Relaxed structures: SnSSe

Sheets with different numbers of (0001) layers were taken from layered SnSSe, stacked as in the bulk. Indices refer to the conventional cell of the ordered crystal (P-3m1). Each sheet stands free in vacuum, and its atoms and in-plane lattice relaxed.

A sheet of SnSSe (P-3m1), 2 layers, relaxed in PBE+D3(BJ):
6
Lattice="3.7517 0 0 -1.8759 3.2491 0 0 0 21.8774" pbc="T T F"
Se 1.876 1.083 6.494
Sn 0 0 8.111
S 0 2.166 9.568
S 1.876 1.083 12.309
Sn 0 0 13.766
Se 0 2.166 15.384

A sheet of SnSSe (P-3m1), 3 layers, relaxed in PBE+D3(BJ):
9
Lattice="3.7515 0 0 -1.8757 3.2489 0 0 0 27.8779" pbc="T T F"
Se 1.876 1.083 6.486
Sn 0 0 8.103
S 0 2.166 9.56
S 1.876 1.083 12.307
Sn 0 0 13.763
Se 0 2.166 15.38
Se 1.876 1.083 18.315
Sn 0 0 19.933
S 0 2.166 21.394
